Crystal record: Sr6Pt2Au (P-31m)

The starting structure is a calculated one from the Alexandria database (agm005711055).

Method
We optimised the atoms and lattice with plane-wave r2SCAN in our DFT code, keeping the symmetry. For comparison we relaxed it with PBEsol (our DFT code) and the machine-learned potential PET-MAD-S 1.6.

Computing times, on virtual CPUs of a shared AMD EPYC server
Method | k-points | One run
r2SCAN (our DFT code) | 5×5×4 | 67 s on 1 CPU
r2SCAN (VASP) | 5×5×4 | not given
PBEsol (our DFT code) | 5×5×4 | 36 s on 1 CPU
r2SCAN+rVV10 (our DFT code) | 5×5×4 | 32 s on 1 CPU
HSE06 (our DFT code) | 5×5×4 | 41 s on 6 CPUs
PET-MAD-S 1.6 | n/a | under 1 s on 1 CPU
One run is the wall time to compute the 9-atom cell from scratch, at fixed geometry with those k-points, plus any analysis of its bands, orbitals and charges, which differs between methods.

The density of states is a broadened average over interpolated bands, and can be 20% or more from the value at the Fermi level itself.

Structure
The crystal is trigonal (P-31m). Its primitive cell in POSCAR format:
Sr6Pt2Au
1.0
7.5225 0 0
-3.7612 6.5146 0
0 0 7.1404
Sr Pt Au
6 2 1
Direct
0.3401 0 0.2375
0.6599 0 0.7625
0 0.3401 0.2375
0 0.6599 0.7625
0.6599 0.6599 0.2375
0.3401 0.3401 0.7625
0.3333 0.6667 0
0.6667 0.3333 0
0 0 0.5

Properties
Property | r2SCAN | PBEsol | PET-MAD-S 1.6
Formation energy (eV/atom) | −0.668 | −0.563 | −0.659
Volume per atom (Å³) | 38.88 | 37.31 | 39.17
Bulk modulus (GPa) | n/a | 29 | 27
Density of states at E_F (states/eV per atom) | 0.48 | 0.49 | n/a
Shear modulus (GPa) | n/a | 12 | 13
Debye temperature from elasticity (K) | n/a | 147 | 151
Highest phonon at Γ (cm⁻¹) | n/a | 142 | 141

It has no band gap in r2SCAN. It has none in HSE06 either.

Stability
At 0 K, PBEsol finds no imaginary vibration at the zone centre.